Relaxed structures: SiGe

In strained SiGe, one Ge atom in 14 was replaced by C, P or As. All runs used one cell of 28 atoms, in which the atoms and the lattice normal to the strained plane relaxed.

C substituting for Ge in SiGe (R-3m), under -1% of biaxial strain in the (0001) plane ({111} on the underlying cubic axes), 1 in 14, relaxed in PBEsol (GPAW):
{"group": "R3", "cell": {"a": 10.3, "c": 18.86}, "sites": [["C", "3a", 0, 0, 0.066], ["Ge", "3a", 0, 0, 0.9538], ["Ge", "9b", 0.0447, 0.2395, 0.5985], ["Ge", "9b", 0.0574, 0.2495, 0.7285], ["Ge", "9b", 0.1398, 0.7223, 0.0672], ["Ge", "9b", 0.1399, 0.7113, 0.9378], ["Si", "3a", 0, 0, 0.4382], ["Si", "3a", 0, 0, 0.5604], ["Si", "9b", 0.0373, 0.198, 0.1], ["Si", "9b", 0.0431, 0.2291, 0.2246], ["Si", "9b", 0.1475, 0.7129, 0.5644], ["Si", "9b", 0.1511, 0.7209, 0.4397]]}

P substituting for Ge in SiGe (R-3m), under -1% of biaxial strain in the (0001) plane ({111} on the underlying cubic axes), 1 in 14, relaxed in PBEsol (GPAW):
{"group": "R3", "cell": {"a": 10.3, "c": 19.269}, "sites": [["Ge", "3a", 0, 0, 0.9372], ["Ge", "9b", 0.0459, 0.2376, 0.6015], ["Ge", "9b", 0.0516, 0.2402, 0.7294], ["Ge", "9b", 0.1415, 0.7153, 0.0643], ["Ge", "9b", 0.1419, 0.7135, 0.9368], ["P", "3a", 0, 0, 0.0646], ["Si", "3a", 0, 0, 0.4394], ["Si", "3a", 0, 0, 0.5602], ["Si", "9b", 0.0453, 0.2315, 0.1058], ["Si", "9b", 0.0461, 0.2348, 0.2273], ["Si", "9b", 0.1424, 0.7148, 0.5614], ["Si", "9b", 0.1463, 0.7177, 0.44]]}

As substituting for Ge in SiGe (R-3m), under -1% of biaxial strain in the (0001) plane ({111} on the underlying cubic axes), 1 in 14, relaxed in PBEsol (GPAW):
{"group": "R3", "cell": {"a": 10.3, "c": 19.362}, "sites": [["As", "3a", 0, 0, 0.0638], ["Ge", "3a", 0, 0, 0.9329], ["Ge", "9b", 0.0465, 0.2374, 0.6024], ["Ge", "9b", 0.0497, 0.2383, 0.7298], ["Ge", "9b", 0.1421, 0.7139, 0.0636], ["Ge", "9b", 0.1425, 0.7141, 0.9366], ["Si", "3a", 0, 0, 0.4396], ["Si", "3a", 0, 0, 0.5603], ["Si", "9b", 0.047, 0.2365, 0.2278], ["Si", "9b", 0.0476, 0.24, 0.1071], ["Si", "9b", 0.1415, 0.7152, 0.5606], ["Si", "9b", 0.1445, 0.7162, 0.4398]]}
